Relaxed structures: TaNb2W4Al

Biaxial strain was applied to TaNb2W4Al in the (110) plane. Positive strain is tensile. Indices refer to the conventional cell of the ordered crystal (P4/mmm). On the cubic axes of the simpler crystal in which Al and Ta aren't told apart, (110) is of the type {100}. The atoms and the rest of the lattice relaxed, so that the only stress is the imposed one.

TaNb2W4Al (P4/mmm), +1.2% biaxial strain in the (110) plane, relaxed in r2SCAN (VASP):
{"group": "Cmmm", "cell": {"a": 6.384, "b": 6.544, "c": 6.43}, "sites": [["Al", "2a", 0, 0, 0], ["Nb", "2b", 0, 0.5, 0], ["Nb", "2d", 0, 0, 0.5], ["Ta", "2c", 0, 0.5, 0.5], ["W", "8m", 0.25, 0.25, 0.2559]]}

TaNb2W4Al (P4/mmm), +1.2% biaxial strain in the (110) plane, relaxed in PBE (VASP):
{"group": "Cmmm", "cell": {"a": 6.394, "b": 6.557, "c": 6.471}, "sites": [["Al", "2a", 0, 0, 0], ["Nb", "2b", 0, 0.5, 0], ["Nb", "2d", 0, 0, 0.5], ["Ta", "2c", 0, 0.5, 0.5], ["W", "8m", 0.25, 0.25, 0.2559]]}

TaNb2W4Al (P4/mmm), +2.4% biaxial strain in the (110) plane, relaxed in r2SCAN (VASP):
{"group": "Cmmm", "cell": {"a": 6.298, "b": 6.622, "c": 6.506}, "sites": [["Al", "2a", 0, 0, 0], ["Nb", "2b", 0, 0.5, 0], ["Nb", "2d", 0, 0, 0.5], ["Ta", "2c", 0, 0.5, 0.5], ["W", "8m", 0.25, 0.25, 0.2565]]}

TaNb2W4Al (P4/mmm), +2.4% biaxial strain in the (110) plane, relaxed in PBE (VASP):
{"group": "Cmmm", "cell": {"a": 6.306, "b": 6.635, "c": 6.548}, "sites": [["Al", "2a", 0, 0, 0], ["Nb", "2b", 0, 0.5, 0], ["Nb", "2d", 0, 0, 0.5], ["Ta", "2c", 0, 0.5, 0.5], ["W", "8m", 0.25, 0.25, 0.2565]]}

TaNb2W4Al (P4/mmm), +3.6% biaxial strain in the (110) plane, relaxed in r2SCAN (VASP):
{"group": "Cmmm", "cell": {"a": 6.213, "b": 6.699, "c": 6.582}, "sites": [["Al", "2a", 0, 0, 0], ["Nb", "2b", 0, 0.5, 0], ["Nb", "2d", 0, 0, 0.5], ["Ta", "2c", 0, 0.5, 0.5], ["W", "8m", 0.25, 0.25, 0.2569]]}

TaNb2W4Al (P4/mmm), +3.6% biaxial strain in the (110) plane, relaxed in PBE (VASP):
{"group": "Cmmm", "cell": {"a": 6.224, "b": 6.713, "c": 6.625}, "sites": [["Al", "2a", 0, 0, 0], ["Nb", "2b", 0, 0.5, 0], ["Nb", "2d", 0, 0, 0.5], ["Ta", "2c", 0, 0.5, 0.5], ["W", "8m", 0.25, 0.25, 0.2569]]}

TaNb2W4Al (P4/mmm), +3.6% biaxial strain in the (110) plane, other dimensions held, relaxed in r2SCAN (VASP):
{"group": "Cmmm", "cell": {"a": 6.466, "b": 6.699, "c": 6.582}, "sites": [["Al", "2a", 0, 0, 0], ["Nb", "2b", 0, 0.5, 0], ["Nb", "2d", 0, 0, 0.5], ["Ta", "2c", 0, 0.5, 0.5], ["W", "8m", 0.25, 0.25, 0.2584]]}

TaNb2W4Al (P4/mmm), +3.6% biaxial strain in the (110) plane, other dimensions held, relaxed in PBE (VASP):
{"group": "Cmmm", "cell": {"a": 6.48, "b": 6.713, "c": 6.625}, "sites": [["Al", "2a", 0, 0, 0], ["Nb", "2b", 0, 0.5, 0], ["Nb", "2d", 0, 0, 0.5], ["Ta", "2c", 0, 0.5, 0.5], ["W", "8m", 0.25, 0.25, 0.2585]]}
